Relaxed structures: Zr5Al3N

In Zr5Al3N, one Al atom in 12 was replaced by Ga or Ge. All runs used one cell of 36 atoms, in which the atoms and the lattice relaxed.

Ga substituting for Al in Zr5Al3N (P63/mcm), 1 in 12, relaxed in r2SCAN (VASP):
{"group": "Amm2", "cell": {"a": 11.323, "b": 14.208, "c": 8.209}, "sites": [["Al", "2b", 0.5, 0, 0.5928], ["Al", "4c", 0.2588, 0, 0.4019], ["Al", "4d", 0, 0.2032, 0.2015], ["Al", "4e", 0.5, 0.2004, 0.2021], ["Al", "8f", 0.2463, 0.2022, 0.7983], ["Ga", "2a", 0, 0, 0.605], ["N", "4c", 0.1246, 0, 0.0003], ["N", "4c", 0.3749, 0, 0.9983], ["Zr", "2a", 0, 0, 0.2245], ["Zr", "2b", 0.5, 0, 0.2219], ["Zr", "4c", 0.2499, 0, 0.7761], ["Zr", "4d", 0, 0.1115, 0.889], ["Zr", "4e", 0.5, 0.1117, 0.8876], ["Zr", "8f", 0.1244, 0.1621, 0.4996], ["Zr", "8f", 0.2499, 0.1116, 0.1114], ["Zr", "8f", 0.3743, 0.1692, 0.5012]]}

Ga substituting for Al in Zr5Al3N (P63/mcm), 1 in 12, relaxed in PBEsol (VASP):
{"group": "Amm2", "cell": {"a": 11.126, "b": 14.141, "c": 8.17}, "sites": [["Al", "2b", 0.5, 0, 0.5935], ["Al", "4c", 0.2573, 0, 0.4014], ["Al", "4d", 0, 0.2029, 0.2013], ["Al", "4e", 0.5, 0.2005, 0.2018], ["Al", "8f", 0.2469, 0.2021, 0.7985], ["Ga", "2a", 0, 0, 0.6047], ["N", "4c", 0.1246, 0, 0.0005], ["N", "4c", 0.3748, 0, 0.9985], ["Zr", "2a", 0, 0, 0.2246], ["Zr", "2b", 0.5, 0, 0.2212], ["Zr", "4c", 0.2495, 0, 0.7764], ["Zr", "4d", 0, 0.1112, 0.8892], ["Zr", "4e", 0.5, 0.1115, 0.8876], ["Zr", "8f", 0.1242, 0.1626, 0.4999], ["Zr", "8f", 0.2499, 0.1113, 0.1112], ["Zr", "8f", 0.3744, 0.1686, 0.501]]}

Ge substituting for Al in Zr5Al3N (P63/mcm), 1 in 12, relaxed in r2SCAN (VASP):
{"group": "Amm2", "cell": {"a": 11.381, "b": 14.177, "c": 8.179}, "sites": [["Al", "2a", 0, 0, 0.5925], ["Al", "4c", 0.239, 0, 0.4021], ["Al", "4d", 0, 0.2005, 0.2024], ["Al", "4e", 0.5, 0.203, 0.2013], ["Al", "8f", 0.2535, 0.2024, 0.7983], ["Ge", "2b", 0.5, 0, 0.6032], ["N", "4c", 0.1253, 0, 0.9984], ["N", "4c", 0.3755, 0, 0.0002], ["Zr", "2a", 0, 0, 0.2226], ["Zr", "2b", 0.5, 0, 0.2261], ["Zr", "4c", 0.2505, 0, 0.7753], ["Zr", "4d", 0, 0.1114, 0.8876], ["Zr", "4e", 0.5, 0.1116, 0.8877], ["Zr", "8f", 0.1254, 0.1696, 0.5015], ["Zr", "8f", 0.2504, 0.1116, 0.1117], ["Zr", "8f", 0.3754, 0.1618, 0.5]]}

Ge substituting for Al in Zr5Al3N (P63/mcm), 1 in 12, relaxed in PBEsol (VASP):
{"group": "Amm2", "cell": {"a": 11.185, "b": 14.12, "c": 8.138}, "sites": [["Al", "2a", 0, 0, 0.5931], ["Al", "4c", 0.2403, 0, 0.4019], ["Al", "4d", 0, 0.2003, 0.2017], ["Al", "4e", 0.5, 0.2028, 0.2013], ["Al", "8f", 0.2526, 0.2023, 0.7987], ["Ge", "2b", 0.5, 0, 0.6019], ["N", "4c", 0.1253, 0, 0.9982], ["N", "4c", 0.3755, 0, 0.0008], ["Zr", "2a", 0, 0, 0.2215], ["Zr", "2b", 0.5, 0, 0.2271], ["Zr", "4c", 0.251, 0, 0.7755], ["Zr", "4d", 0, 0.1112, 0.8872], ["Zr", "4e", 0.5, 0.1111, 0.8878], ["Zr", "8f", 0.1251, 0.169, 0.5012], ["Zr", "8f", 0.2503, 0.1112, 0.1115], ["Zr", "8f", 0.3752, 0.1625, 0.5005]]}
